Computed properties of Zn3HgCd6S2Te8 (P1)

This crystal was derived from Mg2Cd3STe4 (Imm2; itself made from CdTe by substitution) by replacing 75% of the Mg by Zn in an ordered pattern, then replacing Mg by Hg.

VASP relaxed the cell in HSE06, with PBE PAW potentials (S, Zn, Cd, Te_GW, Hg), a 450 eV cutoff, Gaussian smearing of 0.02 eV, 25% exact exchange screened at 0.2 1/Å, and energies, forces and stresses corrected to twice the k-points along each axis by r2SCAN's change. A copy was also relaxed with r2SCAN (VASP).

Computing times, on virtual CPUs of a shared Intel Xeon server
Method | k-points | One run
HSE06 (VASP) | 2×2×1 | 4.7 min on 12 CPUs
r2SCAN (VASP) | 3×3×2 | 7.7 min on 8 CPUs
One run is the wall time to compute the 20-atom cell from scratch, at fixed geometry with those k-points, plus any analysis of its bands, orbitals and charges, which differs between methods. Semilocal runs correct the energies, forces and stresses of HSE06 (VASP) for a coarse k-mesh, and a single run's time leaves them out.

Spin-orbit coupling is left out of the properties listed below, though the crystal holds Hg and Te. The formation energy's elemental references include the S8 molecule. The HSE06 k-mesh is coarse, which can put its gap about 0.1 eV off.

The crystal is triclinic (P1). Its primitive cell in POSCAR format:
Zn3HgCd6S2Te8
1.0
-4.4524 -0.0048 -6.2822
-4.4505 0.0059 6.2808
2.2247 11.1307 3.1506
Zn Hg S Cd Te
3 1 2 6 8
Direct
0.4175 0.4934 0.8213
0.9178 0.9948 0.8266
0.093 0.9925 0.1723
0.5856 0.5031 0.1775
0.1161 0.8832 0.9992
0.6146 0.3797 0.9884
0.2082 0.4944 0.4035
0.7089 0.9935 0.4054
0.3065 0.9919 0.5979
0.8103 0.4938 0.6065
0.4774 0.0207 0.9936
0.9761 0.5198 0.9957
0.2074 0.3591 0.1895
0.735 0.8877 0.1894
0.3098 0.8799 0.3784
0.8174 0.3786 0.3914
0.933 0.8797 0.623
0.4309 0.378 0.6189
0.5398 0.8628 0.8085
0.0446 0.3636 0.813

Property | HSE06 | r2SCAN
Band gap (eV) | 1.30 | 0.89
Formation energy (eV/atom) | −0.578 | −0.554
Volume per atom (Å³) | 31.12 | 30.94
Harmonic-mean electron mass (m_e) | n/a | 0.093

In HSE06 the gap is nearly direct; the conduction edge is mainly Te s and Cd s. PBEsol in the program VASP disagrees on the band gap, giving 0.42 eV.